Relaxed structures: NaLiSeO4

In NaLiSeO4, every Li atom was replaced by K, Rb or Cs. Each began in the structure of NaLiSeO4, and the atoms and the lattice relaxed within its symmetry.

NaLiSeO4 (I-4), relaxed in PBEsol (VASP):
{"group": "I-4", "cell": {"a": 5.268, "c": 7.565}, "sites": [["Li", "2b", 0, 0, 0.5], ["Na", "2a", 0, 0, 0], ["O", "8g", 0.1551, 0.2893, 0.6264], ["Se", "2d", 0, 0.5, 0.75]]}

NaLiSeO4 (I-4), relaxed in r2SCAN (VASP):
{"group": "I-4", "cell": {"a": 5.243, "c": 7.482}, "sites": [["Li", "2b", 0, 0, 0.5], ["Na", "2a", 0, 0, 0], ["O", "8g", 0.1551, 0.2899, 0.626], ["Se", "2d", 0, 0.5, 0.75]]}

NaLiSeO4 (I-4), relaxed in MS-B86bl (VASP):
{"group": "I-4", "cell": {"a": 5.329, "c": 7.854}, "sites": [["Li", "2b", 0, 0, 0.5], ["Na", "2a", 0, 0, 0], ["O", "8g", 0.1528, 0.2911, 0.6293], ["Se", "2d", 0, 0.5, 0.75]]}

NaKSeO4 (I-4), relaxed in PBEsol (VASP):
{"group": "I-4", "cell": {"a": 5.916, "c": 8.234}, "sites": [["K", "2b", 0, 0, 0.5], ["Na", "2a", 0, 0, 0], ["O", "8g", 0.1341, 0.69, 0.8641], ["Se", "2d", 0, 0.5, 0.75]]}

NaKSeO4 (I-4), relaxed in r2SCAN (VASP):
{"group": "I-4", "cell": {"a": 5.921, "c": 8.128}, "sites": [["K", "2b", 0, 0, 0.5], ["Na", "2a", 0, 0, 0], ["O", "8g", 0.129, 0.6913, 0.8648], ["Se", "2d", 0, 0.5, 0.75]]}

NaKSeO4 (I-4), relaxed in MS-B86bl (VASP):
{"group": "I-4", "cell": {"a": 6.042, "c": 8.502}, "sites": [["K", "2b", 0, 0, 0.5], ["Na", "2a", 0, 0, 0], ["O", "8g", 0.127, 0.6899, 0.8616], ["Se", "2d", 0, 0.5, 0.75]]}

NaRbSeO4 (I-4), relaxed in PBEsol (VASP):
{"group": "I-4", "cell": {"a": 6.042, "c": 8.358}, "sites": [["Na", "2a", 0, 0, 0], ["O", "8g", 0.1162, 0.6956, 0.8625], ["Rb", "2b", 0, 0, 0.5], ["Se", "2d", 0, 0.5, 0.75]]}

NaRbSeO4 (I-4), relaxed in r2SCAN (VASP):
{"group": "I-4", "cell": {"a": 6.046, "c": 8.302}, "sites": [["Na", "2a", 0, 0, 0], ["O", "8g", 0.109, 0.6976, 0.8626], ["Rb", "2b", 0, 0, 0.5], ["Se", "2d", 0, 0.5, 0.75]]}

NaRbSeO4 (I-4), relaxed in MS-B86bl (VASP):
{"group": "I-4", "cell": {"a": 6.172, "c": 8.663}, "sites": [["Na", "2a", 0, 0, 0], ["O", "8g", 0.1077, 0.6957, 0.8597], ["Rb", "2b", 0, 0, 0.5], ["Se", "2d", 0, 0.5, 0.75]]}

NaCsSeO4 (I-4), relaxed in PBEsol (VASP):
{"group": "I-4", "cell": {"a": 6.174, "c": 8.53}, "sites": [["Cs", "2b", 0, 0, 0.5], ["Na", "2a", 0, 0, 0], ["O", "8g", 0.0938, 0.7015, 0.8605], ["Se", "2d", 0, 0.5, 0.75]]}

NaCsSeO4 (I-4), relaxed in r2SCAN (VASP):
{"group": "I-4", "cell": {"a": 6.179, "c": 8.543}, "sites": [["Cs", "2b", 0, 0, 0.5], ["Na", "2a", 0, 0, 0], ["O", "8g", 0.0818, 0.7042, 0.8601], ["Se", "2d", 0, 0.5, 0.75]]}

NaCsSeO4 (I-4), relaxed in MS-B86bl (VASP):
{"group": "I-4", "cell": {"a": 6.306, "c": 8.853}, "sites": [["Cs", "2b", 0, 0, 0.5], ["Na", "2a", 0, 0, 0], ["O", "8g", 0.0834, 0.7015, 0.8577], ["Se", "2d", 0, 0.5, 0.75]]}
